Relaxed structures: FeBC

Biaxial strain was applied to FeBC in the (11-20) plane. Positive strain is tensile. The atoms and the rest of the lattice relaxed, so that the only stress is the imposed one.

FeBC (P63mc), -1% biaxial strain in the (11-20) plane, spin-polarized, relaxed in PBE (VASP):
{"group": "Cmc2_1", "cell": {"a": 2.729, "b": 4.668, "c": 7.411}, "sites": [["B", "4a", 0, 0.3307, 0.4753], ["C", "4a", 0, 0.3345, 0.0235], ["Fe", "4a", 0, 0.335, 0.7512]]}

FeBC (P63mc), -0.5% biaxial strain in the (11-20) plane, spin-polarized, relaxed in PBE (VASP):
{"group": "Cmc2_1", "cell": {"a": 2.726, "b": 4.692, "c": 7.448}, "sites": [["B", "4a", 0, 0.3319, 0.476], ["C", "4a", 0, 0.3341, 0.0227], ["Fe", "4a", 0, 0.3343, 0.7513]]}

FeBC (P63mc), +0.5% biaxial strain in the (11-20) plane, spin-polarized, relaxed in PBE (VASP):
{"group": "Cmc2_1", "cell": {"a": 2.719, "b": 4.739, "c": 7.523}, "sites": [["B", "4a", 0, 0.3346, 0.9773], ["C", "4a", 0, 0.3328, 0.5211], ["Fe", "4a", 0, 0.3326, 0.2515]]}

FeBC (P63mc), +1% biaxial strain in the (11-20) plane, spin-polarized, relaxed in PBE (VASP):
{"group": "Cmc2_1", "cell": {"a": 2.715, "b": 4.762, "c": 7.561}, "sites": [["B", "4a", 0, 0.3365, 0.9779], ["C", "4a", 0, 0.3314, 0.5205], ["Fe", "4a", 0, 0.331, 0.2516]]}

FeBC (P63mc), +1% biaxial strain in the (11-20) plane, other dimensions held, spin-polarized, relaxed in PBE (VASP):
{"group": "Cmc2_1", "cell": {"a": 2.722, "b": 4.762, "c": 7.561}, "sites": [["B", "4a", 0, 0.336, 0.9779], ["C", "4a", 0, 0.3317, 0.5204], ["Fe", "4a", 0, 0.3313, 0.2517]]}
